Relaxed structures: Ba2LaTaO6

In Ba2LaTaO6, one La atom in 4 was replaced by Sr, Zr or Hf. All runs used one cell of 40 atoms, in which the atoms and the lattice relaxed.

Sr substituting for La in Ba2LaTaO6 (R-3), 1 in 4, spin-polarized, relaxed in r2SCAN:
{"group": "R-3", "cell": {"a": 12.331, "c": 14.796}, "sites": [["Ba", "6c", 0, 0, 0.2486], ["Ba", "18f", 0.0029, 0.5013, 0.7459], ["La", "9e", 0, 0.5, 0], ["O", "18f", 0.0147, 0.2269, 0.7574], ["O", "18f", 0.0191, 0.7294, 0.753], ["O", "18f", 0.0443, 0.1494, 0.4221], ["O", "18f", 0.0604, 0.8737, 0.91], ["Sr", "3a", 0, 0, 0], ["Ta", "3b", 0, 0, 0.5], ["Ta", "9d", 0, 0.5, 0.5]]}

Sr substituting for La in Ba2LaTaO6 (R-3), 1 in 4, spin-polarized, relaxed in PBEsol:
{"group": "R-3", "cell": {"a": 12.26, "c": 14.642}, "sites": [["Ba", "6c", 0, 0, 0.2494], ["Ba", "18f", 0.0029, 0.5014, 0.7449], ["La", "9e", 0, 0.5, 0], ["O", "18f", 0.0144, 0.2241, 0.7569], ["O", "18f", 0.0191, 0.7272, 0.752], ["O", "18f", 0.0419, 0.1494, 0.4213], ["O", "18f", 0.0579, 0.8709, 0.9111], ["Sr", "3a", 0, 0, 0], ["Ta", "3b", 0, 0, 0.5], ["Ta", "9d", 0, 0.5, 0.5]]}

Zr substituting for La in Ba2LaTaO6 (R-3), 1 in 4, spin-polarized, relaxed in r2SCAN:
{"group": "R3", "cell": {"a": 12.137, "c": 14.752}, "sites": [["Ba", "3a", 0, 0, 0.2536], ["Ba", "3a", 0, 0, 0.7477], ["Ba", "9b", 0.0096, 0.506, 0.7501], ["Ba", "9b", 0.1703, 0.3429, 0.5846], ["La", "9b", 0.1667, 0.3334, 0.334], ["O", "9b", 0.0034, 0.7276, 0.7706], ["O", "9b", 0.0277, 0.2397, 0.746], ["O", "9b", 0.0365, 0.149, 0.4223], ["O", "9b", 0.061, 0.3909, 0.8977], ["O", "9b", 0.0803, 0.91, 0.9163], ["O", "9b", 0.1214, 0.6943, 0.9222], ["O", "9b", 0.1489, 0.1124, 0.5793], ["O", "9b", 0.1703, 0.0803, 0.0853], ["Ta", "3a", 0, 0, 0.5007], ["Ta", "9b", 0.1667, 0.3334, 0.834], ["Zr", "3a", 0, 0, 0.0007]]}

Zr substituting for La in Ba2LaTaO6 (R-3), 1 in 4, spin-polarized, relaxed in PBEsol:
{"group": "R3", "cell": {"a": 12.058, "c": 14.63}, "sites": [["Ba", "3a", 0, 0, 0.2549], ["Ba", "3a", 0, 0, 0.7465], ["Ba", "9b", 0.0105, 0.5067, 0.75], ["Ba", "9b", 0.1704, 0.3439, 0.5846], ["La", "9b", 0.1667, 0.3333, 0.334], ["O", "9b", 0.0014, 0.7241, 0.7718], ["O", "9b", 0.0287, 0.2376, 0.7441], ["O", "9b", 0.0337, 0.1488, 0.4214], ["O", "9b", 0.0574, 0.3893, 0.8963], ["O", "9b", 0.0801, 0.9097, 0.9165], ["O", "9b", 0.1244, 0.6953, 0.9239], ["O", "9b", 0.1488, 0.1152, 0.5799], ["O", "9b", 0.1705, 0.0802, 0.0849], ["Ta", "3a", 0, 0, 0.5007], ["Ta", "9b", 0, 0.5, 0.5007], ["Zr", "3a", 0, 0, 0.0007]]}

Hf substituting for La in Ba2LaTaO6 (R-3), 1 in 4, relaxed in r2SCAN:
{"group": "R3", "cell": {"a": 12.128, "c": 14.74}, "sites": [["Ba", "3a", 0, 0, 0.2527], ["Ba", "3a", 0, 0, 0.7473], ["Ba", "9b", 0.0095, 0.5059, 0.7494], ["Ba", "9b", 0.1703, 0.3429, 0.5838], ["Hf", "3a", 0, 0, 0.9999], ["La", "9b", 0.1667, 0.8333, 0.3333], ["O", "9b", 0.0034, 0.728, 0.77], ["O", "9b", 0.0279, 0.24, 0.7451], ["O", "9b", 0.0366, 0.149, 0.4214], ["O", "9b", 0.0612, 0.3912, 0.8966], ["O", "9b", 0.0798, 0.9113, 0.9163], ["O", "9b", 0.1212, 0.6946, 0.9215], ["O", "9b", 0.1491, 0.1125, 0.5784], ["O", "9b", 0.1687, 0.0799, 0.0836], ["Ta", "3a", 0, 0, 0.5], ["Ta", "9b", 0.1667, 0.3334, 0.8333]]}

Hf substituting for La in Ba2LaTaO6 (R-3), 1 in 4, relaxed in PBEsol:
{"group": "R3", "cell": {"a": 12.049, "c": 14.62}, "sites": [["Ba", "3a", 0, 0, 0.254], ["Ba", "3a", 0, 0, 0.746], ["Ba", "9b", 0.0105, 0.5068, 0.7494], ["Ba", "9b", 0.1705, 0.3439, 0.5838], ["Hf", "3a", 0, 0, 0], ["La", "9b", 0.1667, 0.3333, 0.3333], ["O", "9b", 0.0014, 0.7242, 0.7712], ["O", "9b", 0.0289, 0.2378, 0.7433], ["O", "9b", 0.0336, 0.1489, 0.4207], ["O", "9b", 0.0576, 0.3895, 0.8954], ["O", "9b", 0.0797, 0.9106, 0.9164], ["O", "9b", 0.1244, 0.6955, 0.9233], ["O", "9b", 0.1489, 0.1153, 0.5792], ["O", "9b", 0.169, 0.0797, 0.0835], ["Ta", "3a", 0, 0, 0.5], ["Ta", "9b", 0.1667, 0.3334, 0.8333]]}
